Relaxed structures: Al4P3As

Films of Al4P3As with (11-20) faces were cut to different thicknesses. Each has the bulk's composition, and bare surfaces. Indices refer to the conventional cell of the ordered crystal (R3m). On the cubic axes of the simpler crystal in which P and As aren't told apart, (11-20) is of the type {110}. The in-plane lattice was held at the bulk's, and all atoms relaxed.

The (11-20) surface of Al4P3As (R3m), 3.9 Å film, relaxed in PBE (VASP):
16
Lattice="13.0419 0.0011 0 -1.1861 6.7064 0 0 0 14.9666" pbc="T T F"
As 1.685 3.556 6.169
P 8.792 0.219 6.363
P 5.256 1.852 6.357
P 11.144 5.282 6.354
Al 3.089 1.857 7.243
Al -0.528 3.592 7.224
Al 8.982 5.254 7.243
Al 6.631 0.186 7.254
Al 0.065 0.239 7.742
Al 9.575 1.901 7.723
Al 6.038 3.54 7.713
Al 2.496 5.21 7.724
P 11.737 1.929 8.612
P 8.199 3.573 8.604
P 4.663 5.206 8.61
As 2.278 0.203 8.798

The (11-20) surface of Al4P3As (R3m), 5.9 Å film, relaxed in PBE (VASP):
24
Lattice="13.0419 0.0011 0 -1.1861 6.7064 0 0 0 16.9332" pbc="T T F"
As 1.784 3.813 6.191
P 5.385 2.09 6.344
P 11.213 5.439 6.342
P 8.89 0.409 6.352
Al 3.113 1.877 6.836
Al 6.632 0.195 6.905
Al -0.552 3.551 6.883
Al 8.96 5.223 6.9
As 2.279 0.234 8.467
Al 9.379 1.475 8.467
P 11.752 1.931 8.467
Al 5.853 3.144 8.467
P 8.217 3.597 8.467
Al 2.322 4.781 8.467
P 4.688 5.266 8.467
Al 11.675 6.487 8.467
Al 6.632 0.195 10.029
Al 8.96 5.223 10.033
Al 3.113 1.877 10.097
Al -0.552 3.551 10.05
P 8.89 0.409 10.581
P 5.385 2.09 10.589
P 11.213 5.439 10.591
As 1.784 3.813 10.742

The (11-20) surface of Al4P3As (R3m), 7.9 Å film, relaxed in PBE (VASP):
32
Lattice="13.0419 0.0011 0 -1.1861 6.7064 0 0 0 18.8998" pbc="T T F"
As 1.778 3.808 6.129
P 8.894 0.412 6.347
P 5.391 2.095 6.347
P 11.211 5.44 6.351
Al 3.131 1.943 6.927
Al 6.664 0.249 7.016
Al -0.514 3.609 6.991
Al 8.981 5.276 7.025
Al 2.367 4.881 8.29
Al 9.416 1.556 8.357
Al 5.883 3.22 8.374
Al 11.723 6.576 8.363
As 2.312 0.296 8.516
P 11.771 1.984 8.512
P 8.239 3.647 8.538
P 4.714 5.318 8.511
P 8.832 0.293 10.362
P 5.307 1.965 10.389
As 1.719 3.649 10.384
P 11.178 5.337 10.388
Al 12.316 3.222 10.536
Al 8.823 4.909 10.543
Al 5.29 6.574 10.526
Al 2.96 1.528 10.609
Al 0.079 0.256 11.909
Al 9.574 1.922 11.875
Al 6.071 3.602 11.884
Al 2.538 5.296 11.972
P 11.804 2.086 12.549
P 8.301 3.765 12.553
P 4.798 5.448 12.553
As 2.371 0.455 12.771

The (11-20) surface of Al4P3As (R3m), 9.8 Å film, relaxed in PBE (VASP):
40
Lattice="13.0419 0.0011 0 -1.1861 6.7064 0 0 0 20.8665" pbc="T T F"
As 1.791 3.851 6.143
P 8.912 0.446 6.378
P 5.414 2.133 6.361
P 11.226 5.469 6.369
Al 3.145 1.972 6.877
Al 6.676 0.276 7.001
Al -0.505 3.629 6.973
Al 8.994 5.296 7.007
Al 2.373 4.898 8.329
As 2.312 0.306 8.424
Al 9.419 1.564 8.415
Al 5.892 3.235 8.414
Al 11.727 6.585 8.405
P 11.774 1.99 8.481
P 8.243 3.654 8.498
P 4.721 5.329 8.48
P 8.857 0.349 10.433
Al 2.992 1.579 10.433
P 5.344 2.022 10.433
Al 12.338 3.26 10.433
As 1.747 3.711 10.433
Al 8.83 4.942 10.433
P 11.191 5.383 10.433
Al 5.302 6.609 10.433
As 2.312 0.306 12.442
P 11.774 1.99 12.386
P 8.243 3.654 12.369
P 4.721 5.329 12.387
Al 9.419 1.564 12.451
Al 5.892 3.235 12.453
Al 2.373 4.898 12.538
Al 11.727 6.585 12.461
Al 6.676 0.276 13.865
Al -0.505 3.629 13.893
Al 8.994 5.296 13.859
Al 3.145 1.972 13.989
P 8.912 0.446 14.489
P 5.414 2.133 14.506
P 11.226 5.469 14.497
As 1.791 3.851 14.724
